Computed properties of LaAg4Zn2 (I4/mmm)

This crystal was derived from LaAg4Al2 (I4/mmm) by replacing Al by Zn.

Structure relaxed by r2SCAN in a DFT program. Relaxed separately: the hybrid HSE06, PBEsol and the machine-learned potential PET-OMat-S.

Computing times, on virtual CPUs of a shared AMD EPYC server
Method | k-points | One run
r2SCAN | 9×9×9 | 58 s on 1 CPU
PBEsol | 9×9×9 | 44 s on 1 CPU
r2SCAN+D3(BJ)-ATM+SOC | 9×9×9 | 52 s on 2 CPUs
HSE06 | 7×7×7 | 31 s on 8 CPUs
PET-OMat-S | n/a | under 1 s on 1 CPU
One run is the wall time to compute the 7-atom cell from scratch, at fixed geometry with those k-points, plus any analysis of its bands, orbitals and charges, which differs between methods.

The resistivity is only the part that phonons cause in a perfect, ordered crystal, by the Boltzmann equation with harmonic phonons and no thermal expansion. In tests, half of 74 compounds measured 1.1 to 2 times r2SCAN's value, or 1.2 to 2.1 times PBEsol's, in part from their defects. A quarter measured more, carbides often several times as much, and a few about a third less than was computed. The mean over directions is the inverse of the mean conductivity, and is near a polycrystal's value. HSE06 tends to make a metal's bands too wide and its moments too large, so a GGA is often nearer to measurement. The density of states is a broadened average over interpolated bands, and can be 20% or more from the value at the Fermi level itself.

Property | r2SCAN | HSE06 | PBEsol | PET-OMat-S
Formation energy (eV/atom) | −0.199 | −0.217 | −0.211 | −0.230
Volume per atom (Å³) | 19.04 | 19.56 | 18.42 | 19.60
Resistivity from phonons at 300 K (mean over directions), in μΩ cm | 24.2 | n/a | 20.4 | n/a
Bulk modulus (GPa) | n/a | n/a | 93 | 79
Density of states at E_F (states/eV per atom) | 0.47 | 0.41 | 0.47 | n/a
Shear modulus (GPa) | n/a | n/a | 28 | 21
Debye temperature from elasticity (K) | n/a | n/a | 222 | 198

It has no band gap in r2SCAN. It has none in HSE06 either.

At 0 K, r2SCAN finds no imaginary vibration in a supercell of 56 atoms.

The crystal is tetragonal, I4/mmm (No. 139), with a = 7.051 Å, c = 5.361 Å. Its sites are Zn 4d (0, 1/2, 1/4); Ag 8h (0.304, 0.304, 0); La 2a (0, 0, 0).